Computed properties of In4AlAs4Sb (Imm2)

The starting structure is that of InAs (F-43m), with 1/5 of the In replaced by Al and 1/5 of the As replaced by Sb in one ordered arrangement.

Structure relaxed by PBEsol in the program VASP. Also run on that structure: the hybrid HSE06 (VASP). Relaxed separately: the machine-learned potential SevenNet-l3i5.

Computing times, on virtual CPUs of a shared Intel Xeon server
Method | k-points | One run
PBEsol (VASP) | 6×6×6 | 3.2 min on 2 CPUs
r2SCAN (VASP) | 6×6×6 | 2.2 min on 6 CPUs
HSE06 (VASP) | 3×3×3 | 5.2 min on 16 CPUs
SevenNet-l3i5 | n/a | under 1 s on 1 CPU
One run is the wall time to compute the 10-atom cell from scratch, at fixed geometry with those k-points, plus any analysis of its bands, orbitals and charges, which differs between methods.

Spin-orbit coupling is left out of the properties listed below, though the crystal holds Sb.

The crystal is orthorhombic (Imm2). Its primitive cell in POSCAR format:
In4AlAs4Sb
1.0
0 -4.3149 0
-4.3134 0 0
2.1567 -2.1574 -15.1747
Al As In Sb
1 4 4 1
Direct
0.1529 0.3471 0.6942
0.3957 0.6043 0.2086
0.7956 0.2044 0.4088
0.1952 0.8048 0.6097
0.6106 0.3894 0.7787
0.9458 0.5542 0.1085
0.3456 0.1544 0.3089
0.7456 0.7544 0.5088
0.5601 0.9399 0.8798
0.003 0.997 0.994

At 0 K, PBEsol finds no imaginary vibration at the zone centre.

Band gap (eV): PBEsol gives 0.00, HSE06 gives 0.58
Formation energy (eV/atom): PBEsol gives −0.191, SevenNet-l3i5 gives −0.247
Volume per atom (Å³): PBEsol gives 28.24, SevenNet-l3i5 gives 29.62
Bulk modulus (GPa): PBEsol gives 55, SevenNet-l3i5 gives 49

It has no band gap in PBEsol. GAM in the program VASP disagrees on the formation energy, giving −0.014 eV/atom. r2SCAN in the program VASP disagrees on the formation energy, giving −0.378 eV/atom. The tight-binding model GFN1-xTB has no result, as it failed a test of convergence.